Hexagonal RbCrS2O6 from first principles

The starting structure is that of RbScSe2O6 (P63mc), with Sc replaced by Cr, and Se replaced by S.

VASP relaxed the atoms and the lattice in PBE+U, with PBE PAW potentials (O, S, Cr_pv, Rb_sv), a 520 eV cutoff, Gaussian smearing of 0.05 eV, U = 3.7 eV on Cr d and 5×5×2 k-points along the computed cell's own vectors. r2SCAN was run once at that geometry, with no U, from the same starting spins. Its potential for Cr has the 3p shell in the core. The spins are collinear and spin–orbit coupling is left out, so no moment has an orbital part. An atom's moment is the part within a sphere round it, so the atoms' moments needn't add up to the cell's. In a test, such moments on V to Ni lay typically 0.2 to 0.4 μB from measured ordered moments. In a test, a search of spin orders like the one below ended with antiparallel spins for three in four known antiferromagnets, and with parallel ones for seven in eight ferromagnets.

Computing times, on virtual CPUs of a shared Intel Xeon server
Method | k-points | Work | Runs | Total CPU time
PBE+U (VASP) | 5×5×2 | 1 cell of 20 atoms, relaxed | 3 | 26 min
r2SCAN (VASP) | 5×5×2 | 1 cell of 20 atoms, fixed geometry | 1 | 29 min
A total includes any relaxation, mostly from another method's geometry, and further runs for band edges, spin states, other properties or references, whose cells and meshes can differ.

The PBE+U formation energy is against the pure elements, each relaxed by the same method but with no U on Cr. It includes the fitted corrections of Wang et al. (2021) that the Materials Project uses: −0.687 eV for each O and −1.999 eV for each Cr. In a test on known compounds, such values lay typically 0.05 eV per atom from measured enthalpies, and over 0.18 in one case of ten. It doesn't show whether the crystal is stable against other compounds.

The crystal is hexagonal, P63mc (No. 186), with a = 5.269 Å, c = 13.444 Å. These and the sites are of the conventional cell, and the computed one has 20 atoms.

Element | Site | Position | Spin moment in PBE+U (μB) | Spin moment in r2SCAN (μB)
O | 6c | 0.0196, 0.5098, 0.2990 | 0.00 | 0.00
O | 6c | 0.3079, 0.1540, 0.4804 | −0.01 | 0.00
S | 2b | 1/3, 2/3, 0.2579 | −0.01 | −0.01
S | 2a | 0, 0, 0.4290 | 0.01 | 0.01
Cr | 2b | 2/3, 1/3, 0.3911 | 2.96 | 2.90
Rb | 2b | 2/3, 1/3, 0.1009 | 0.00 | 0.00

Net spin moment of the 20-atom cell: PBE+U gives 6.00 μB, r2SCAN gives 6.00 μB
Formation energy: PBE+U gives −1.966 eV/atom
Volume: PBE+U gives 16.16 Å³ per atom

In PBE+U the state given has parallel spins, and a gap at the computed k-points. Its spins started with sizes of 4 μB on Cr. The crystal was first relaxed from a start with parallel spins, and one other pattern of signs was then tried at that geometry. The first state is the one given. The other had antiparallel spins that cancel, and lay within 1 meV per atom of Cr of it, above or below. So small a difference leaves the true order open. The relaxation kept the symmetry of the atoms and their starting spins. Any distortions of under 0.02 Å were then averaged out.